Relaxed structures: La2ScPt4Ga3

One point defect at a time was put into La2ScPt4Ga3: Pt vacancy (site 2 of 3); Sc-on-Pt antisite (site 2 of 3); Ga-on-Pt antisite (site 2 of 3). The perfect cell has 30 atoms. Its lattice was held, and the atoms relaxed.

La2ScPt4Ga3 (P-4m2), relaxed in r2SCAN+SOC:
{"group": "P-4m2", "cell": {"a": 4.211, "c": 11.26}, "sites": [["Ga", "1b", 0.5, 0.5, 0], ["Ga", "2g", 0, 0.5, 0.6265], ["La", "2g", 0, 0.5, 0.2604], ["Pt", "1c", 0.5, 0.5, 0.5], ["Pt", "1d", 0, 0, 0.5], ["Pt", "2g", 0, 0.5, 0.8522], ["Sc", "1a", 0, 0, 0]]}

A neutral Pt vacancy (site 2 of 3) in La2ScPt4Ga3 (P-4m2), 30-atom cell, relaxed in r2SCAN:
{"group": "C222", "cell": {"a": 5.955, "b": 17.866, "c": 11.292}, "sites": [["Ga", "2b", 0, 0.5, 0], ["Ga", "4g", 0, 0.1667, 0], ["Ga", "4k", 0.25, 0.25, 0.628], ["Ga", "8l", 0.2267, 0.079, 0.3883], ["La", "4k", 0.25, 0.25, 0.2612], ["La", "8l", 0.2377, 0.4163, 0.7339], ["Pt", "2c", 0, 0.5, 0.5], ["Pt", "4h", 0, 0.1717, 0.5], ["Pt", "4h", 0, 0.3356, 0.5], ["Pt", "4k", 0.25, 0.25, 0.8546], ["Pt", "8l", 0.2454, 0.0825, 0.1537], ["Sc", "2a", 0, 0, 0], ["Sc", "4g", 0, 0.336, 0]]}

A neutral Pt vacancy (site 2 of 3) in La2ScPt4Ga3 (P-4m2), 30-atom cell, relaxed in PBEsol:
{"group": "C222", "cell": {"a": 5.872, "b": 17.617, "c": 11.311}, "sites": [["Ga", "2b", 0, 0.5, 0], ["Ga", "4g", 0, 0.1666, 0], ["Ga", "4k", 0.25, 0.25, 0.6287], ["Ga", "8l", 0.2195, 0.0768, 0.3867], ["La", "4k", 0.25, 0.25, 0.2627], ["La", "8l", 0.234, 0.4157, 0.7366], ["Pt", "2c", 0, 0.5, 0.5], ["Pt", "4h", 0, 0.1717, 0.5], ["Pt", "4h", 0, 0.3369, 0.5], ["Pt", "4k", 0.25, 0.25, 0.8533], ["Pt", "8l", 0.2447, 0.0826, 0.1543], ["Sc", "2a", 0, 0, 0], ["Sc", "4g", 0, 0.3356, 0]]}

A neutral Sc-on-Pt antisite (site 2 of 3) in La2ScPt4Ga3 (P-4m2), 30-atom cell, relaxed in r2SCAN:
{"group": "C222", "cell": {"a": 5.955, "b": 17.866, "c": 11.292}, "sites": [["Ga", "2b", 0, 0.5, 0], ["Ga", "4g", 0, 0.1672, 0], ["Ga", "4k", 0.25, 0.25, 0.612], ["Ga", "8l", 0.2317, 0.4172, 0.3587], ["La", "4k", 0.25, 0.25, 0.2745], ["La", "8l", 0.2449, 0.0872, 0.7494], ["Pt", "2c", 0, 0.5, 0.5], ["Pt", "4h", 0, 0.1559, 0.5], ["Pt", "4h", 0, 0.3405, 0.5], ["Pt", "4k", 0.25, 0.25, 0.8442], ["Pt", "8l", 0.2448, 0.4146, 0.139], ["Sc", "2a", 0, 0, 0], ["Sc", "2d", 0, 0, 0.5], ["Sc", "4g", 0, 0.3277, 0]]}

A neutral Sc-on-Pt antisite (site 2 of 3) in La2ScPt4Ga3 (P-4m2), 30-atom cell, relaxed in PBEsol:
{"group": "C222", "cell": {"a": 5.872, "b": 17.617, "c": 11.311}, "sites": [["Ga", "2b", 0, 0.5, 0], ["Ga", "4g", 0, 0.1675, 0], ["Ga", "4k", 0.25, 0.25, 0.6151], ["Ga", "8l", 0.2329, 0.4168, 0.3584], ["La", "4k", 0.25, 0.25, 0.2731], ["La", "8l", 0.2452, 0.0867, 0.7499], ["Pt", "2c", 0, 0.5, 0.5], ["Pt", "4h", 0, 0.1568, 0.5], ["Pt", "4h", 0, 0.34, 0.5], ["Pt", "4k", 0.25, 0.25, 0.8442], ["Pt", "8l", 0.2456, 0.4148, 0.1402], ["Sc", "2a", 0, 0, 0], ["Sc", "2d", 0, 0, 0.5], ["Sc", "4g", 0, 0.3284, 0]]}

A neutral Ga-on-Pt antisite (site 2 of 3) in La2ScPt4Ga3 (P-4m2), 30-atom cell, relaxed in r2SCAN:
{"group": "C222", "cell": {"a": 5.955, "b": 17.866, "c": 11.292}, "sites": [["Ga", "2b", 0, 0.5, 0], ["Ga", "2d", 0, 0, 0.5], ["Ga", "4g", 0, 0.1668, 0], ["Ga", "4k", 0.25, 0.25, 0.6236], ["Ga", "8l", 0.2499, 0.4167, 0.3725], ["La", "4k", 0.25, 0.25, 0.2633], ["La", "8l", 0.2499, 0.0833, 0.7384], ["Pt", "2c", 0, 0.5, 0.5], ["Pt", "4h", 0, 0.1672, 0.5], ["Pt", "4h", 0, 0.336, 0.5], ["Pt", "4k", 0.25, 0.25, 0.8505], ["Pt", "8l", 0.2492, 0.4164, 0.1469], ["Sc", "2a", 0, 0, 0], ["Sc", "4g", 0, 0.3324, 0]]}

A neutral Ga-on-Pt antisite (site 2 of 3) in La2ScPt4Ga3 (P-4m2), 30-atom cell, relaxed in PBEsol:
{"group": "C222", "cell": {"a": 5.872, "b": 17.617, "c": 11.311}, "sites": [["Ga", "2b", 0, 0.5, 0], ["Ga", "2d", 0, 0, 0.5], ["Ga", "4g", 0, 0.1668, 0], ["Ga", "4k", 0.25, 0.25, 0.6255], ["Ga", "8l", 0.2493, 0.4168, 0.3706], ["La", "4k", 0.25, 0.25, 0.263], ["La", "8l", 0.2497, 0.4166, 0.7393], ["Pt", "2c", 0, 0.5, 0.5], ["Pt", "4h", 0, 0.1667, 0.5], ["Pt", "4h", 0, 0.3358, 0.5], ["Pt", "4k", 0.25, 0.25, 0.8501], ["Pt", "8l", 0.2494, 0.4164, 0.1473], ["Sc", "2a", 0, 0, 0], ["Sc", "4g", 0, 0.3324, 0]]}

A neutral Ga-on-Pt antisite (site 2 of 3) in La2ScPt4Ga3 (P-4m2), 30-atom cell, relaxed in r2SCAN+SOC:
{"group": "C222", "cell": {"a": 5.955, "b": 17.865, "c": 11.26}, "sites": [["Ga", "2b", 0, 0.5, 0], ["Ga", "2d", 0, 0, 0.5], ["Ga", "4g", 0, 0.1667, 0], ["Ga", "4k", 0.25, 0.25, 0.6244], ["Ga", "8l", 0.25, 0.0835, 0.3722], ["La", "4k", 0.25, 0.25, 0.2628], ["La", "8l", 0.2496, 0.4168, 0.7387], ["Pt", "2c", 0, 0.5, 0.5], ["Pt", "4h", 0, 0.1676, 0.5], ["Pt", "4h", 0, 0.3359, 0.5], ["Pt", "4k", 0.25, 0.25, 0.8513], ["Pt", "8l", 0.2496, 0.4164, 0.1464], ["Sc", "2a", 0, 0, 0], ["Sc", "4g", 0, 0.3326, 0]]}
